Relaxed structures: Ca2Sb2O7

In Ca2Sb2O7, one Sb atom in 8 (site 1 of 2) was replaced by Sn or Ir. All runs used one cell of 44 atoms, in which the atoms and the lattice relaxed.

Ca2Sb2O7 (Imma), relaxed in r2SCAN:
{"group": "Imma", "cell": {"a": 7.314, "b": 10.228, "c": 7.479}, "sites": [["Ca", "4a", 0, 0, 0], ["Ca", "4c", 0.25, 0.25, 0.25], ["O", "4e", 0, 0.25, 0.8472], ["O", "8h", 0, 0.0938, 0.2713], ["O", "16j", 0.2086, 0.1182, 0.5634], ["Sb", "4b", 0, 0, 0.5], ["Sb", "4d", 0.25, 0.25, 0.75]]}

Sn substituting for Sb (site 1 of 2) in Ca2Sb2O7 (Imma), 1 in 8, spin-polarized, relaxed in r2SCAN:
{"group": "P2/m", "cell": {"a": 7.465, "b": 7.333, "c": 10.274, "beta": 90.13}, "sites": [["Ca", "1a", 0, 0, 0], ["Ca", "1c", 0, 0, 0.5], ["Ca", "1e", 0.5, 0.5, 0], ["Ca", "1h", 0.5, 0.5, 0.5], ["Ca", "4o", 0.2512, 0.2483, 0.7488], ["O", "2m", 0.1544, 0, 0.2585], ["O", "2m", 0.2714, 0, 0.5933], ["O", "2m", 0.2724, 0, 0.9046], ["O", "2n", 0.2292, 0.5, 0.5949], ["O", "2n", 0.2389, 0.5, 0.898], ["O", "2n", 0.345, 0.5, 0.2489], ["O", "4o", 0.0587, 0.2859, 0.122], ["O", "4o", 0.0644, 0.2928, 0.3838], ["O", "4o", 0.4329, 0.2078, 0.1171], ["O", "4o", 0.4378, 0.2091, 0.3814], ["Sb", "1d", 0.5, 0, 0], ["Sb", "1f", 0, 0.5, 0.5], ["Sb", "1g", 0.5, 0, 0.5], ["Sb", "4o", 0.2483, 0.2499, 0.2506], ["Sn", "1b", 0, 0.5, 0]]}

Sn substituting for Sb (site 1 of 2) in Ca2Sb2O7 (Imma), 1 in 8, spin-polarized, relaxed in PBEsol:
{"group": "P2/m", "cell": {"a": 7.458, "b": 7.348, "c": 10.269, "beta": 90.1}, "sites": [["Ca", "1a", 0, 0, 0], ["Ca", "1c", 0, 0, 0.5], ["Ca", "1e", 0.5, 0.5, 0], ["Ca", "1h", 0.5, 0.5, 0.5], ["Ca", "4o", 0.2495, 0.2505, 0.7506], ["O", "2m", 0.1532, 0, 0.2613], ["O", "2m", 0.2705, 0, 0.5946], ["O", "2m", 0.2708, 0, 0.9045], ["O", "2n", 0.2304, 0.5, 0.595], ["O", "2n", 0.2378, 0.5, 0.8978], ["O", "2n", 0.3472, 0.5, 0.249], ["O", "4o", 0.0579, 0.2823, 0.1213], ["O", "4o", 0.0614, 0.2911, 0.3834], ["O", "4o", 0.4364, 0.2095, 0.1175], ["O", "4o", 0.4395, 0.2117, 0.382], ["Sb", "1d", 0.5, 0, 0], ["Sb", "1f", 0, 0.5, 0.5], ["Sb", "1g", 0.5, 0, 0.5], ["Sb", "4o", 0.2486, 0.2498, 0.2504], ["Sn", "1b", 0, 0.5, 0]]}

Ir substituting for Sb (site 1 of 2) in Ca2Sb2O7 (Imma), 1 in 8, spin-polarized, relaxed in r2SCAN:
{"group": "P2/m", "cell": {"a": 7.453, "b": 7.32, "c": 10.2, "beta": 90.37}, "sites": [["Ca", "1a", 0, 0, 0], ["Ca", "1c", 0, 0, 0.5], ["Ca", "1e", 0.5, 0.5, 0], ["Ca", "1h", 0.5, 0.5, 0.5], ["Ca", "4o", 0.2461, 0.2478, 0.7494], ["Ir", "1b", 0, 0.5, 0], ["O", "2m", 0.1511, 0, 0.2493], ["O", "2m", 0.2714, 0, 0.5948], ["O", "2m", 0.2715, 0, 0.9045], ["O", "2n", 0.2232, 0.5, 0.9085], ["O", "2n", 0.2297, 0.5, 0.5951], ["O", "2n", 0.3462, 0.5, 0.2496], ["O", "4o", 0.0595, 0.2878, 0.1158], ["O", "4o", 0.0615, 0.2917, 0.3812], ["O", "4o", 0.4347, 0.2083, 0.3819], ["O", "4o", 0.4359, 0.2096, 0.1172], ["Sb", "1d", 0.5, 0, 0], ["Sb", "1f", 0, 0.5, 0.5], ["Sb", "1g", 0.5, 0, 0.5], ["Sb", "4o", 0.2479, 0.2507, 0.2485]]}

Ir substituting for Sb (site 1 of 2) in Ca2Sb2O7 (Imma), 1 in 8, spin-polarized, relaxed in PBEsol:
{"group": "P2/m", "cell": {"a": 7.44, "b": 7.328, "c": 10.196, "beta": 90.47}, "sites": [["Ca", "1a", 0, 0, 0], ["Ca", "1c", 0, 0, 0.5], ["Ca", "1e", 0.5, 0.5, 0], ["Ca", "1h", 0.5, 0.5, 0.5], ["Ca", "4o", 0.2469, 0.2478, 0.7494], ["Ir", "1b", 0, 0.5, 0], ["O", "2m", 0.1482, 0, 0.2475], ["O", "2m", 0.27, 0, 0.9038], ["O", "2m", 0.2704, 0, 0.5957], ["O", "2n", 0.2235, 0.5, 0.9081], ["O", "2n", 0.2312, 0.5, 0.5957], ["O", "2n", 0.349, 0.5, 0.2507], ["O", "4o", 0.0584, 0.2874, 0.1143], ["O", "4o", 0.0585, 0.2892, 0.3808], ["O", "4o", 0.4363, 0.2103, 0.3821], ["O", "4o", 0.4386, 0.212, 0.1173], ["Sb", "1d", 0.5, 0, 0], ["Sb", "1f", 0, 0.5, 0.5], ["Sb", "1g", 0.5, 0, 0.5], ["Sb", "4o", 0.2476, 0.2509, 0.2481]]}
